Tetragonal Sn4S2SeTe from first principles

This crystal was derived from Pb4S2SeTe (P4mm; itself made from PbS by substitution) by replacing Pb by Sn.

Method
Structure relaxed by r2SCAN in our DFT code. Also run on that structure: the hybrid HSE06 (our DFT code). Relaxed separately: PBEsol (Quantum ESPRESSO) and the machine-learned potential SevenNet-0.

Computing times, on virtual CPUs of a shared AMD EPYC server
Method | k-points | One run
r2SCAN (our DFT code) | 9×9×3 | 76 s on 1 CPU
r2SCAN (GPAW) | 9×9×3 | not given
PBEsol (Quantum ESPRESSO) | 9×9×3 | not given
v2-sregTM (VASP) | 9×9×3 | not given
LAK (VASP) | 9×9×3 | not given
r2SCAN0 (VASP) | 5×5×2 | not given
HSE06 (our DFT code) | 9×9×3 | 90 s on 8 CPUs
SevenNet-0 | n/a | under 1 s on 1 CPU
One run is the wall time to compute the 8-atom cell from scratch, at fixed geometry with those k-points, plus any analysis of its bands, orbitals and charges, which differs between methods.

A machine-learned potential finds that this structure, once disturbed, distorts and gains at least 24 meV per atom. Spin-orbit coupling is left out of the properties listed below, though the crystal holds Te. The formation energy's elemental references include the S8 molecule.

Structure
The crystal is tetragonal (P4mm). Its primitive cell in POSCAR format:
Sn4S2SeTe
1.0
4.2705 0 0
0 4.2705 0
0 0 12.2448
S Se Te Sn
2 1 1 4
Direct
0.5 0.5 0.5029
0 0 0.2629
0.5 0.5 0.0195
0 0 0.7615
0 0 0.007
0.5 0.5 0.7203
0 0 0.4798
0.5 0.5 0.2461

Properties
Property | r2SCAN | HSE06 | PBEsol | SevenNet-0
Band gap (eV) | 0.09 | 0.18 | 0.00 | n/a
Formation energy (eV/atom) | −0.338 | n/a | −0.379 | −0.377
Volume per atom (Å³) | 27.91 | n/a | 26.49 | 28.24
Highest TO phonon at Γ (cm⁻¹) | n/a | n/a | n/a | 207

LAK in the program VASP disagrees on the volume per atom, giving 30.86 Å³.

Stability
The polar vibrations of monochalcogenides of Ge, Sn or Pb are sensitive to the pseudopotential, the basis and, with a narrow gap or none, the k-mesh. Under one functional, two programs can differ on them by tens of cm⁻¹, and even on whether the cell is stable, so a difference between methods needn't come from the functional. At 0 K, local-orbital LDA in the program CP2K finds it unstable, with imaginary vibration at the zone centre (down to 60i cm⁻¹).